Monoclinic Pb3Hf2TiO9 from first principles

This crystal was modelled from Pb3Zr2TiO9 (Cm; itself made from PbZrO3 by substitution) by replacing Zr by Hf.

The geometry is from PBE (VASP, 520 eV cutoff) under symmetry constraints. Single-point runs followed with the hybrid r2SCANh (VASP). Values from the machine-learned potential SevenNet-0 follow a separate relaxation.

Computing times, on virtual CPUs of a shared server
Method | k-points | One run
PBE (VASP) | 5×5×3 | not given
r2SCAN (GPAW) | 5×5×3 | 12 min on 8 CPUs
r2SCANh (VASP) | 3×3×2 | not given
SevenNet-0 | n/a | under 1 s on 1 CPU
One run is the wall time to compute the 15-atom cell from scratch, at fixed geometry with those k-points, plus any analysis of its bands, orbitals and charges, which differs between methods.

The r2SCANh k-mesh misses a band edge, which was reached by a step of 0.24 eV along the PBE bands. Spin-orbit coupling is left out of the properties listed below, though the crystal holds Pb.

Property | Method and value
Band gap (eV) | PBE gives 2.80, r2SCANh gives 3.94
Formation energy (eV/atom) | PBE gives −2.492, SevenNet-0 gives −2.515
Volume per atom (Å³) | PBE gives 13.99, SevenNet-0 gives 14.00
Harmonic-mean electron mass (m_e) | PBE gives 1.458

In PBE the valence edge is mainly O p and Pb s; the conduction edge is mainly Ti d.

At 0 K, SevenNet-0 finds it unstable against strain.

data_Pb3Hf2TiO9
_symmetry_space_group_name_H-M 'Cm'
_symmetry_Int_Tables_number 8
_cell_length_a 10.167
_cell_length_b 5.794
_cell_length_c 7.123
_cell_angle_alpha 90
_cell_angle_beta 90.75
_cell_angle_gamma 90
loop_
_atom_site_label
_atom_site_fract_x
_atom_site_fract_y
_atom_site_fract_z
O1 0.0586 0.2579 0.3453
O2 0.812 0 0.3716
O3 0.396 0.2512 0.6936
O4 0.154 0 0.6961
O5 0.2325 0.2382 0.015
O6 0.4778 0 0.0181
Ti1 0.3362 0 0.8389
Hf1 0.9976 0 0.5133
Hf2 0.6642 0 0.1792
Pb1 0.6935 0 0.6817
Pb2 0.0307 0 0.9937
Pb3 0.3528 0 0.3134

Hf has 6 O at 2.02 to 2.20 Å; Ti has 6 O at 1.89 to 2.15 Å; Pb has 3 O at 2.47 to 2.53 Å.